Computed properties of ZnAsTe (Pmn21)

This crystal was built from CoAsTe (Pmn21) by replacing Co by Zn.

The geometry is from r2SCAN (our DFT code, 500 eV cutoff) under symmetry constraints. Values from PBEsol (our DFT code) follow a separate relaxation.

Computing times, on virtual CPUs of a shared AMD EPYC server
Method | k-points | One run
r2SCAN (our DFT code) | 10×8×6 | 2 min on 1 CPU
PBEsol (our DFT code) | 10×8×6 | 54 s on 1 CPU
r2SCAN+rVV10 (VASP) | 10×8×6 | not given
HSE06 (our DFT code) | 8×7×5 | 62 s on 6 CPUs
HISS (our DFT code) | 8×7×5 | 69 s on 6 CPUs
One run is the wall time to compute the 6-atom cell from scratch, at fixed geometry with those k-points, plus any analysis of its bands, orbitals and charges, which differs between methods.

The plasma energy is the unscreened one, from the bands' slopes on the Fermi surface, which was sampled on a fine grid of its own, and not on the k-mesh. It is not the plasmon's energy, which is shifted by transitions between bands. Among metals that have been measured, Drude fits to optical data mostly come within 10% of such values for simple and noble metals. They are up to about 40% lower for transition metals and their compounds, and lower still for strongly correlated ones. The mean over directions is a root mean square. The resistivity is only the part that phonons cause in a perfect, ordered crystal, by the Boltzmann equation with harmonic phonons and no thermal expansion. In tests, half of 74 compounds measured 1.1 to 2 times r2SCAN's value, or 1.2 to 2.1 times PBEsol's, in part from their defects. A quarter measured more, carbides often several times as much, and a few about a third less than was computed. The mean over directions is the inverse of the mean conductivity, and is near a polycrystal's value.

data_ZnAsTe
_symmetry_space_group_name_H-M 'Pmn21'
_symmetry_Int_Tables_number 31
_cell_length_a 3.9
_cell_length_b 5.62
_cell_length_c 6.527
_cell_angle_alpha 90
_cell_angle_beta 90
_cell_angle_gamma 90
loop_
_atom_site_label
_atom_site_fract_x
_atom_site_fract_y
_atom_site_fract_z
Zn1 0 0.1866 0.9966
As1 0 0.0694 0.3735
Te1 0 0.4213 0.6148

At 0 K, r2SCAN finds an imaginary vibration in a supercell of 216 atoms, which may only come from too few k-points, though PBEsol finds no imaginary vibration in a supercell of 96 atoms.

Property | Method and value
Formation energy (eV/atom) | r2SCAN gives −0.059, PBEsol gives −0.004
Volume per atom (Å³) | r2SCAN gives 23.84, PBEsol gives 22.82
Resistivity from phonons at 300 K (mean over directions), in μΩ cm | PBEsol gives 39.8
Drude plasma energy (mean over directions), in eV | r2SCAN gives 4.47, PBEsol gives 4.77

It has no band gap in r2SCAN, and the states at the Fermi level are mainly As p and Te p. It has none in HSE06 or HISS either. The machine-learned potential SevenNet-0 has no result, as it relaxes the crystal to another structure.